Relaxed structures: Pd2SbTe3

In Pd2SbTe3, one Sb atom in 6 was replaced by Nb, Sn or Bi. All runs used one cell of 36 atoms, in which the atoms and the lattice relaxed.

Pd2SbTe3 (P-3), relaxed in r2SCAN:
{"group": "P-3", "cell": {"a": 8.136, "c": 5.154}, "sites": [["Pd", "1a", 0, 0, 0], ["Pd", "3e", 0, 0.5, 0], ["Sb", "2d", "1/3", "2/3", 0.7193], ["Te", "6g", 0.1712, 0.3426, 0.2614]]}

Pd2SbTe3 (P-3), relaxed in PBEsol:
{"group": "P-3", "cell": {"a": 8.061, "c": 5.044}, "sites": [["Pd", "1a", 0, 0, 0], ["Pd", "3e", 0, 0.5, 0], ["Sb", "2d", "1/3", "2/3", 0.7201], ["Te", "6g", 0.17, 0.3402, 0.2658]]}

Pd2SbTe3 (started in P-3), relaxed in HSE12:
{"group": "P-3m1", "cell": {"a": 8.135, "c": 5.047}, "sites": [["Pd", "1a", 0, 0, 0], ["Pd", "3e", 0, 0.5, 0], ["Sb", "2d", "1/3", "2/3", 0.7203], ["Te", "6i", 0.1717, 0.3435, 0.2571]]}

Pd2SbTe3 (started in P-3), relaxed in HSE06:
{"group": "P-3m1", "cell": {"a": 8.137, "c": 5.056}, "sites": [["Pd", "1a", 0, 0, 0], ["Pd", "3e", 0, 0.5, 0], ["Sb", "2d", "1/3", "2/3", 0.7193], ["Te", "6i", 0.1716, 0.3431, 0.259]]}

Nb substituting for Sb in Pd2SbTe3 (P-3), 1 in 6, relaxed in r2SCAN:
{"group": "R3", "cell": {"a": 14.168, "c": 15.325}, "sites": [["Nb", "3a", 0, 0, 0.9161], ["Pd", "9b", 0.0028, 0.1668, 0.3307], ["Pd", "9b", 0.0037, 0.6701, 0.9953], ["Pd", "9b", 0.164, 0.4964, 0.6573], ["Pd", "9b", 0.1641, 0.002, 0.6742], ["Sb", "3a", 0, 0, 0.2386], ["Sb", "3a", 0, 0, 0.5783], ["Sb", "9b", 0.003, 0.3345, 0.4287], ["Te", "9b", 0.0015, 0.8397, 0.0741], ["Te", "9b", 0.0018, 0.8573, 0.7754], ["Te", "9b", 0.0085, 0.5001, 0.2483], ["Te", "9b", 0.1545, 0.3375, 0.9048], ["Te", "9b", 0.1652, 0.1622, 0.4169], ["Te", "9b", 0.1674, 0.3379, 0.25]]}

Nb substituting for Sb in Pd2SbTe3 (P-3), 1 in 6, relaxed in PBEsol:
{"group": "R3", "cell": {"a": 14.001, "c": 14.972}, "sites": [["Nb", "3a", 0, 0, 0.9165], ["Pd", "9b", 0.0002, 0.6675, 0.3314], ["Pd", "9b", 0.0009, 0.1689, 0.9919], ["Pd", "9b", 0.001, 0.1656, 0.3315], ["Pd", "9b", 0.1653, 0.0014, 0.6712], ["Sb", "3a", 0, 0, 0.2362], ["Sb", "3a", 0, 0, 0.5754], ["Sb", "9b", 0.0005, 0.3353, 0.0944], ["Te", "9b", 0.0014, 0.8537, 0.7722], ["Te", "9b", 0.0055, 0.499, 0.2456], ["Te", "9b", 0.1615, 0.3371, 0.9064], ["Te", "9b", 0.1624, 0.1622, 0.079], ["Te", "9b", 0.1649, 0.1636, 0.4205], ["Te", "9b", 0.165, 0.3358, 0.2467]]}

Nb substituting for Sb in Pd2SbTe3 (P-3), 1 in 6, relaxed in HSE12:
{"group": "R3", "cell": {"a": 14.285, "c": 15.227}, "sites": [["Nb", "3a", 0, 0, 0.9187], ["Pd", "9b", 0.0024, 0.6721, 0.9959], ["Pd", "9b", 0.0091, 0.1718, 0.33], ["Pd", "9b", 0.1613, 0.0042, 0.6785], ["Pd", "9b", 0.1631, 0.4919, 0.6536], ["Sb", "3a", 0, 0, 0.2489], ["Sb", "3a", 0, 0, 0.5845], ["Sb", "9b", 0.002, 0.3411, 0.4221], ["Te", "9b", 0.004, 0.8655, 0.7819], ["Te", "9b", 0.0048, 0.8436, 0.0663], ["Te", "9b", 0.015, 0.5056, 0.256], ["Te", "9b", 0.1415, 0.3404, 0.9002], ["Te", "9b", 0.1667, 0.8244, 0.2547], ["Te", "9b", 0.1697, 0.1614, 0.4099]]}

Nb substituting for Sb in Pd2SbTe3 (P-3), 1 in 6, relaxed in HSE06:
{"group": "R3", "cell": {"a": 14.246, "c": 15.149}, "sites": [["Nb", "3a", 0, 0, 0.2523], ["Pd", "9b", 0.0018, 0.6633, 0.9946], ["Pd", "9b", 0.0069, 0.1695, 0.6635], ["Pd", "9b", 0.1618, 0.0032, 0.0104], ["Pd", "9b", 0.1626, 0.4922, 0.9888], ["Sb", "3a", 0, 0, 0.5774], ["Sb", "3a", 0, 0, 0.9149], ["Sb", "9b", 0.0023, 0.3302, 0.0914], ["Te", "9b", 0.0028, 0.8634, 0.1142], ["Te", "9b", 0.004, 0.8421, 0.402], ["Te", "9b", 0.0134, 0.5046, 0.5863], ["Te", "9b", 0.1455, 0.3396, 0.2353], ["Te", "9b", 0.168, 0.8273, 0.5863], ["Te", "9b", 0.1685, 0.1621, 0.7458]]}

Sn substituting for Sb in Pd2SbTe3 (P-3), 1 in 6, relaxed in r2SCAN:
{"group": "R3", "cell": {"a": 14.067, "c": 15.553}, "sites": [["Pd", "9b", 0.0001, 0.6669, 0.6666], ["Pd", "9b", 0.0009, 0.1681, 0.3342], ["Pd", "9b", 0.1664, 0.4991, 0.6663], ["Pd", "9b", 0.1667, 0.0001, 0.6668], ["Sb", "3a", 0, 0, 0.5726], ["Sb", "3a", 0, 0, 0.9048], ["Sb", "9b", 0.0005, 0.3388, 0.4293], ["Sn", "3a", 0, 0, 0.2397], ["Te", "9b", 0.0003, 0.4958, 0.2462], ["Te", "9b", 0.0009, 0.8375, 0.0858], ["Te", "9b", 0.0012, 0.4979, 0.9142], ["Te", "9b", 0.1593, 0.3351, 0.9111], ["Te", "9b", 0.161, 0.1608, 0.754], ["Te", "9b", 0.1619, 0.1614, 0.4198]]}

Sn substituting for Sb in Pd2SbTe3 (P-3), 1 in 6, relaxed in PBEsol:
{"group": "R3", "cell": {"a": 13.933, "c": 15.211}, "sites": [["Pd", "9b", 0.0002, 0.6667, 0.9998], ["Pd", "9b", 0.0003, 0.1678, 0.0012], ["Pd", "9b", 0.1664, 0.4997, 0.3332], ["Pd", "9b", 0.1666, 0.4997, 0.9997], ["Sb", "3a", 0, 0, 0.2395], ["Sb", "3a", 0, 0, 0.5729], ["Sb", "9b", 0.0002, 0.3365, 0.0946], ["Sn", "3a", 0, 0, 0.906], ["Te", "9b", 0.0003, 0.8363, 0.7546], ["Te", "9b", 0.0014, 0.4982, 0.5786], ["Te", "9b", 0.1624, 0.3349, 0.5774], ["Te", "9b", 0.1628, 0.1627, 0.4216], ["Te", "9b", 0.1629, 0.1628, 0.0885], ["Te", "9b", 0.1633, 0.3335, 0.2445]]}

Sn substituting for Sb in Pd2SbTe3 (P-3), 1 in 6, relaxed in HSE12:
{"group": "R3", "cell": {"a": 14.087, "c": 15.327}, "sites": [["Pd", "9b", 0, 0.1658, 0.3347], ["Pd", "9b", 0.0003, 0.6669, 0.3343], ["Pd", "9b", 0.0028, 0.1695, 0.0007], ["Pd", "9b", 0.1673, 0.4977, 0.3316], ["Sb", "3a", 0, 0, 0.2422], ["Sb", "3a", 0, 0, 0.5655], ["Sb", "9b", 0.0102, 0.3337, 0.429], ["Sn", "3a", 0, 0, 0.9079], ["Te", "9b", 0.0003, 0.4997, 0.584], ["Te", "9b", 0.002, 0.4995, 0.9169], ["Te", "9b", 0.0023, 0.8376, 0.7493], ["Te", "9b", 0.1518, 0.3355, 0.5757], ["Te", "9b", 0.1564, 0.1558, 0.4221], ["Te", "9b", 0.1638, 0.1619, 0.0832]]}

Sn substituting for Sb in Pd2SbTe3 (P-3), 1 in 6, relaxed in HSE06:
{"group": "R3", "cell": {"a": 14.061, "c": 15.308}, "sites": [["Pd", "9b", 0.0002, 0.6665, 0.3335], ["Pd", "9b", 0.0015, 0.1685, 0.3345], ["Pd", "9b", 0.1665, 0.4987, 0.6658], ["Pd", "9b", 0.1665, 0.0003, 0.6669], ["Sb", "3a", 0, 0, 0.5727], ["Sb", "3a", 0, 0, 0.9028], ["Sb", "9b", 0.0005, 0.3408, 0.43], ["Sn", "3a", 0, 0, 0.2396], ["Te", "9b", 0.0008, 0.4965, 0.2473], ["Te", "9b", 0.0011, 0.8372, 0.0843], ["Te", "9b", 0.0014, 0.4987, 0.9155], ["Te", "9b", 0.1572, 0.3355, 0.9109], ["Te", "9b", 0.1593, 0.1592, 0.754], ["Te", "9b", 0.1623, 0.1614, 0.4189]]}

Bi substituting for Sb in Pd2SbTe3 (P-3), 1 in 6, relaxed in r2SCAN:
{"group": "R3", "cell": {"a": 14.1, "c": 15.541}, "sites": [["Bi", "3a", 0, 0, 0.238], ["Pd", "9b", 0, 0.6659, 0.9997], ["Pd", "9b", 0.0001, 0.1696, 0.3356], ["Pd", "9b", 0.0006, 0.1667, 0.6668], ["Pd", "9b", 0.1668, 0.4994, 0.6657], ["Sb", "3a", 0, 0, 0.573], ["Sb", "3a", 0, 0, 0.9052], ["Sb", "9b", 0.0035, 0.3334, 0.7619], ["Te", "9b", 0.0001, 0.8383, 0.4201], ["Te", "9b", 0.0005, 0.4961, 0.2461], ["Te", "9b", 0.0007, 0.8375, 0.085], ["Te", "9b", 0.1608, 0.3338, 0.9126], ["Te", "9b", 0.1618, 0.3335, 0.2473], ["Te", "9b", 0.1619, 0.1612, 0.7537]]}

Bi substituting for Sb in Pd2SbTe3 (P-3), 1 in 6, relaxed in PBEsol:
{"group": "R3", "cell": {"a": 13.974, "c": 15.193}, "sites": [["Bi", "3a", 0, 0, 0.9049], ["Pd", "9b", 0.0005, 0.1666, 0.3334], ["Pd", "9b", 0.001, 0.6676, 0.9996], ["Pd", "9b", 0.1638, 0.497, 0.6691], ["Pd", "9b", 0.1668, 0.4996, 0.3326], ["Sb", "3a", 0, 0, 0.2398], ["Sb", "3a", 0, 0, 0.5727], ["Sb", "9b", 0.0029, 0.3334, 0.4278], ["Te", "9b", 0.0003, 0.8372, 0.0885], ["Te", "9b", 0.0003, 0.497, 0.9112], ["Te", "9b", 0.0005, 0.8357, 0.7533], ["Te", "9b", 0.1627, 0.3335, 0.9121], ["Te", "9b", 0.1629, 0.3337, 0.5782], ["Te", "9b", 0.1632, 0.1627, 0.4218]]}

Bi substituting for Sb in Pd2SbTe3 (P-3), 1 in 6, relaxed in HSE12:
{"group": "R3", "cell": {"a": 14.112, "c": 15.217}, "sites": [["Bi", "3a", 0, 0, 0.2394], ["Pd", "9b", 0.0003, 0.6662, 0.9997], ["Pd", "9b", 0.0007, 0.1666, 0.667], ["Pd", "9b", 0.0007, 0.1699, 0.336], ["Pd", "9b", 0.1672, 0.499, 0.6652], ["Sb", "3a", 0, 0, 0.5744], ["Sb", "3a", 0, 0, 0.9039], ["Sb", "9b", 0.0054, 0.3337, 0.7615], ["Te", "9b", 0.001, 0.4969, 0.2479], ["Te", "9b", 0.0012, 0.838, 0.083], ["Te", "9b", 0.1582, 0.3341, 0.9131], ["Te", "9b", 0.1607, 0.1599, 0.7527], ["Te", "9b", 0.1623, 0.3335, 0.2494], ["Te", "9b", 0.1623, 0.1619, 0.4185]]}

Bi substituting for Sb in Pd2SbTe3 (P-3), 1 in 6, relaxed in HSE06:
{"group": "R3", "cell": {"a": 14.106, "c": 15.249}, "sites": [["Bi", "3a", 0, 0, 0.9048], ["Pd", "9b", 0.0002, 0.6659, 0.6663], ["Pd", "9b", 0.0003, 0.1697, 0.0024], ["Pd", "9b", 0.0007, 0.1666, 0.3335], ["Pd", "9b", 0.1672, 0.4994, 0.3324], ["Sb", "3a", 0, 0, 0.2399], ["Sb", "3a", 0, 0, 0.5713], ["Sb", "9b", 0.0043, 0.3334, 0.4285], ["Te", "9b", 0.0006, 0.4962, 0.9138], ["Te", "9b", 0.001, 0.8374, 0.7507], ["Te", "9b", 0.1595, 0.3337, 0.5797], ["Te", "9b", 0.1613, 0.1605, 0.4197], ["Te", "9b", 0.1617, 0.1617, 0.0859], ["Te", "9b", 0.1618, 0.3336, 0.915]]}
